Relaxed structures: Ga3Al2Sb5

In Ga3Al2Sb5, every Sb atom was replaced by N, P or As. Each began in the structure of Ga3Al2Sb5, and the atoms and the lattice relaxed within its symmetry.

Ga3Al2Sb5 (R3m), relaxed in r2SCAN:
{"group": "R3m", "cell": {"a": 4.352, "c": 53.219}, "sites": [["Al", "3a", 0, 0, 0.4], ["Al", "3a", 0, 0, 0.5998], ["Ga", "3a", 0, 0, 0], ["Ga", "3a", 0, 0, 0.1998], ["Ga", "3a", 0, 0, 0.8002], ["Sb", "3a", 0, 0, 0.05], ["Sb", "3a", 0, 0, 0.2498], ["Sb", "3a", 0, 0, 0.4503], ["Sb", "3a", 0, 0, 0.6501], ["Sb", "3a", 0, 0, 0.85]]}

Ga3Al2N5 (R3m), relaxed in r2SCAN:
{"group": "R3m", "cell": {"a": 3.144, "c": 38.516}, "sites": [["Al", "3a", 0, 0, 0.3998], ["Al", "3a", 0, 0, 0.6003], ["Ga", "3a", 0, 0, 0.2006], ["Ga", "3a", 0, 0, 0.7994], ["Ga", "3a", 0, 0, 0.9999], ["N", "3a", 0, 0, 0.1501], ["N", "3a", 0, 0, 0.3509], ["N", "3a", 0, 0, 0.5514], ["N", "3a", 0, 0, 0.7485], ["N", "3a", 0, 0, 0.9491]]}

Ga3Al2N5 (R3m), relaxed in PBEsol:
{"group": "R3m", "cell": {"a": 3.147, "c": 38.532}, "sites": [["Al", "3a", 0, 0, 0.3998], ["Al", "3a", 0, 0, 0.6004], ["Ga", "3a", 0, 0, 0.2005], ["Ga", "3a", 0, 0, 0.7994], ["Ga", "3a", 0, 0, 0.9999], ["N", "3a", 0, 0, 0.1501], ["N", "3a", 0, 0, 0.3508], ["N", "3a", 0, 0, 0.5513], ["N", "3a", 0, 0, 0.7486], ["N", "3a", 0, 0, 0.9491]]}

Ga3Al2P5 (R3m), relaxed in r2SCAN:
{"group": "R3m", "cell": {"a": 3.864, "c": 47.303}, "sites": [["Al", "3a", 0, 0, 0.4001], ["Al", "3a", 0, 0, 0.6], ["Ga", "3a", 0, 0, 0.1999], ["Ga", "3a", 0, 0, 0.8001], ["Ga", "3a", 0, 0, 0], ["P", "3a", 0, 0, 0.15], ["P", "3a", 0, 0, 0.35], ["P", "3a", 0, 0, 0.5499], ["P", "3a", 0, 0, 0.75], ["P", "3a", 0, 0, 0.9499]]}

Ga3Al2P5 (R3m), relaxed in PBEsol:
{"group": "R3m", "cell": {"a": 3.856, "c": 47.208}, "sites": [["Al", "3a", 0, 0, 0.4001], ["Al", "3a", 0, 0, 0.6], ["Ga", "3a", 0, 0, 0.1999], ["Ga", "3a", 0, 0, 0.8001], ["Ga", "3a", 0, 0, 0], ["P", "3a", 0, 0, 0.15], ["P", "3a", 0, 0, 0.35], ["P", "3a", 0, 0, 0.5498], ["P", "3a", 0, 0, 0.7501], ["P", "3a", 0, 0, 0.95]]}

Ga3Al2As5 (R3m), relaxed in r2SCAN:
{"group": "R3m", "cell": {"a": 4.012, "c": 49.1}, "sites": [["Al", "3a", 0, 0, 0.4001], ["Al", "3a", 0, 0, 0.6001], ["As", "3a", 0, 0, 0.15], ["As", "3a", 0, 0, 0.3501], ["As", "3a", 0, 0, 0.55], ["As", "3a", 0, 0, 0.75], ["As", "3a", 0, 0, 0.9499], ["Ga", "3a", 0, 0, 0.1999], ["Ga", "3a", 0, 0, 0.8], ["Ga", "3a", 0, 0, 0.9999]]}

Ga3Al2As5 (R3m), relaxed in PBEsol:
{"group": "R3m", "cell": {"a": 4.008, "c": 49.045}, "sites": [["Al", "3a", 0, 0, 0.3999], ["Al", "3a", 0, 0, 0.5999], ["As", "3a", 0, 0, 0.0501], ["As", "3a", 0, 0, 0.25], ["As", "3a", 0, 0, 0.4501], ["As", "3a", 0, 0, 0.65], ["As", "3a", 0, 0, 0.85], ["Ga", "3a", 0, 0, 0.0001], ["Ga", "3a", 0, 0, 0.1999], ["Ga", "3a", 0, 0, 0.8001]]}
